Relaxed structures: MgIn9Ga2

One point defect at a time was put into MgIn9Ga2: In vacancy (site 3 of 4); Ar interstitial. The perfect cell has 24 atoms. Its lattice was held, and the atoms relaxed.

MgIn9Ga2 (P4/mmm), relaxed in PBEsol:
{"group": "P4/mmm", "cell": {"a": 4.368, "c": 15.05}, "sites": [["Ga", "2g", 0, 0, 0.3336], ["In", "1c", 0.5, 0.5, 0], ["In", "2e", 0, 0.5, 0.5], ["In", "2h", 0.5, 0.5, 0.3334], ["In", "4i", 0, 0.5, 0.1677], ["Mg", "1a", 0, 0, 0]]}

A neutral In vacancy (site 3 of 4) in MgIn9Ga2 (P4/mmm), 24-atom cell, relaxed in PBEsol:
23
Lattice="-4.3677 4.3677 0 -4.3677 -4.3677 0 4.3677 0 15.0504" pbc="T T T"
In -6.508 2.177 0
Mg -4.384 -0.071 0.141
Mg 0.024 0.016 0.141
In -2.222 2.141 0.115
In -4.33 -2.185 2.639
In -2.145 -0.056 2.638
In -6.566 0 2.636
In -4.388 2.13 2.641
Ga -4.355 -0.049 4.848
Ga 0.028 -0.005 4.849
In -2.191 2.146 5.103
In -0.047 -1.696 7.422
In -2.664 -0.034 7.446
In -6.076 0.054 7.386
In 0.041 1.716 7.415
In -2.208 2.225 9.926
In -2.199 -2.177 10.003
Ga -4.385 0.027 9.999
Ga -0.034 0.031 9.999
In -0.019 -2.518 12.531
In -1.847 0.013 12.514
In 1.812 0.021 12.522
In -0.011 2.559 12.505

A neutral Ar interstitial in MgIn9Ga2 (P4/mmm), 24-atom cell, relaxed in PBEsol:
25
Lattice="-4.3677 4.3677 0 -4.3677 -4.3677 0 4.3677 0 15.0504" pbc="T T T"
In -2.014 1.552 0.031
Mg -4.111 -0.652 0.101
Mg -4.129 3.751 0.051
In -4.211 -2.68 2.432
In -1.882 -0.629 2.383
In -4.128 1.486 2.437
In -6.434 -0.55 2.478
Ga 0.29 -0.574 4.634
Ga -4.125 -0.639 4.721
In -1.902 -2.623 4.823
In -2.001 1.477 4.885
In -5.962 -0.538 6.97
In 0.271 1.165 7.004
In -4.246 2.155 7.163
In -2.528 -0.416 7.492
Ga -0.322 2.781 9.241
Ar -1.767 -3.012 9.871
In -0.588 0.151 9.954
In -2.92 2.51 9.978
Ga -3.262 -0.144 10.637
In 0.244 1.831 12.493
In 2.284 -0.552 12.722
In 0.264 -2.919 12.809
In -1.664 -0.65 12.845
In -1.894 1.552 15.006
